Monoclinic VRu2NbO8 from first principles

This crystal was built from VTa2NbO8 (Pm; itself made from NbO2 by substitution) by replacing Ta by Ru.

The geometry is from PBEsol (Quantum ESPRESSO, 50 Ry cutoff) under symmetry constraints. Single-point runs followed with r2SCAN (VASP). Values from the machine-learned potential PET-OMat-S follow a separate relaxation.

Computing times, on virtual CPUs of a shared server
Method | k-points | One run
PBEsol (Quantum ESPRESSO) | 7×11×3 | 2.7 min on 16 CPUs
r2SCAN (VASP) | 7×11×3 | not given
PET-OMat-S | n/a | under 1 s on 1 CPU
One run is the wall time to compute the 12-atom cell from scratch, at fixed geometry with those k-points, plus any analysis of its bands, orbitals and charges, which differs between methods.

The density of states is a broadened average over interpolated bands, and can be 20% or more from the value at the Fermi level itself. PBEsol often misses the gap of magnetic compounds like this one. The spins were started parallel, and another order may lie lower. A review of the runs doubts the density of states, as the average over energy may be far from the value at the Fermi level itself, and can even change the other way.

The crystal is monoclinic (Pm). Its primitive cell in extended XYZ format, in Å:
12
Lattice="-0.0334 4.5721 0 0 0 -3.0382 -9.1183 0.0157 0" pbc="T T T"
O -3.216 3.188 0
O -0.898 3.659 -1.519
O -1.383 1.372 0
O -3.706 0.869 -1.519
O -7.744 3.182 0
O -5.468 3.714 -1.519
O -5.935 1.383 0
O -8.174 0.89 -1.519
V -4.719 0.085 0
Nb -2.31 2.305 -1.519
Ru -9.03 4.572 0
Ru -6.887 2.315 -1.519

Method | Formation energy (eV/atom) | Spin moment per atom (μB) | Volume per atom (Å³) | Density of states within 0.4 eV of E_F (states/eV per atom)
PBEsol | −1.856 | 0.10 | 10.56 | 0.53
PET-OMat-S | n/a | n/a | 11.09 | n/a
r2SCAN | n/a | 0.11 | n/a | 0.38

It has no band gap in PBEsol, and the states at the Fermi level are mainly Ru d and V d.

At 0 K, PET-OMat-S finds it unstable, with imaginary vibration at the zone centre (down to 95i cm⁻¹).